Relaxed structures: PdCu5

Biaxial strain was applied to PdCu5 in the (010) plane. Positive strain is tensile. Indices refer to the conventional cell of the ordered crystal (C2/m). On the cubic axes of the simpler crystal in which Cu and Pd aren't told apart, (010) is of the type {110}. The atoms and the rest of the lattice relaxed, so that the only stress is the imposed one.

PdCu5 (C2/m), relaxed in PBE (GPAW):
{"group": "C2/m", "cell": {"a": 13.378, "b": 2.682, "c": 4.477, "beta": 108.2}, "sites": [["Cu", "2c", 0, 0, 0.5], ["Cu", "4i", 0.1684, 0.5, 0.5045], ["Cu", "4i", 0.17, 0, 0.002], ["Pd", "2b", 0, 0.5, 0]]}

PdCu5 (C2/m), -0.8% biaxial strain in the (010) plane, relaxed in PBE (GPAW):
{"group": "C2/m", "cell": {"a": 13.272, "b": 2.704, "c": 4.441, "beta": 108.2}, "sites": [["Cu", "2c", 0, 0, 0.5], ["Cu", "4i", 0.1685, 0.5, 0.5045], ["Cu", "4i", 0.1699, 0, 0.0014], ["Pd", "2b", 0, 0.5, 0]]}

PdCu5 (C2/m), +0.8% biaxial strain in the (010) plane, relaxed in PBE (GPAW):
{"group": "C2/m", "cell": {"a": 13.486, "b": 2.662, "c": 4.513, "beta": 108.2}, "sites": [["Cu", "2c", 0, 0, 0.5], ["Cu", "4i", 0.1684, 0.5, 0.5045], ["Cu", "4i", 0.17, 0, 0.0025], ["Pd", "2b", 0, 0.5, 0]]}

PdCu5 (C2/m), +1.6% biaxial strain in the (010) plane, relaxed in PBE (GPAW):
{"group": "C2/m", "cell": {"a": 13.593, "b": 2.644, "c": 4.549, "beta": 108.2}, "sites": [["Cu", "2c", 0, 0, 0.5], ["Cu", "4i", 0.1683, 0.5, 0.5045], ["Cu", "4i", 0.17, 0, 0.003], ["Pd", "2b", 0, 0.5, 0]]}

PdCu5 (C2/m), +1.6% biaxial strain in the (010) plane, other dimensions held, relaxed in PBE (GPAW):
{"group": "C2/m", "cell": {"a": 13.593, "b": 2.682, "c": 4.549, "beta": 108.2}, "sites": [["Cu", "2c", 0, 0, 0.5], ["Cu", "4i", 0.1683, 0.5, 0.5044], ["Cu", "4i", 0.1699, 0, 0.0026], ["Pd", "2b", 0, 0.5, 0]]}
